Computed properties of CoAgAl5 (Cm)

CoAgAl5 was modelled from CoNiAl5 (Cm; itself made from Al by substitution) by replacing Ni by Ag.

VASP relaxed the cell in PBEsol, with PBE PAW potentials (Al, Co, Ag), a 500 eV cutoff, Gaussian smearing of 0.1 eV. A copy was also relaxed with the machine-learned potential MACE-MPA-0.

Computing times, on virtual CPUs of a shared server
Method | k-points | One run
PBEsol (VASP) | 15×15×5 | 2.3 min on 4 CPUs
r2SCAN (VASP) | 15×15×5 | 6.8 min on 8 CPUs
MACE-MPA-0 | n/a | under 1 s on 1 CPU
One run is the wall time to compute the 7-atom cell from scratch, at fixed geometry with those k-points, plus any analysis of its bands, orbitals and charges, which differs between methods.

The density of states is a broadened average over interpolated bands, and can be 20% or more from the value at the Fermi level itself. The properties listed below are for a state with no moment on Co.

The crystal is monoclinic (Cm). Its primitive cell in extended XYZ format, in Å:
7
Lattice="4.5354 -1.406 0.1586 4.5354 1.406 0.1586 -0.5344 0 8.1768" pbc="T T T"
Al 5.194 0 2.371
Al 0.838 0 4.703
Al 5.683 0 7.27
Al 2.823 0 0.988
Al 7.541 0 3.705
Co 0.249 0 0.295
Ag 3.282 0 6.149

At 0 K, MACE-MPA-0 finds no imaginary vibration in a supercell of 56 atoms.

Property | PBEsol | MACE-MPA-0
Formation energy (eV/atom) | −0.126 | −0.131
Volume per atom (Å³) | 14.93 | 15.19
Bulk modulus (GPa) | n/a | 90
Density of states at E_F (states/eV per atom) | 0.44 | n/a

It has no band gap in PBEsol.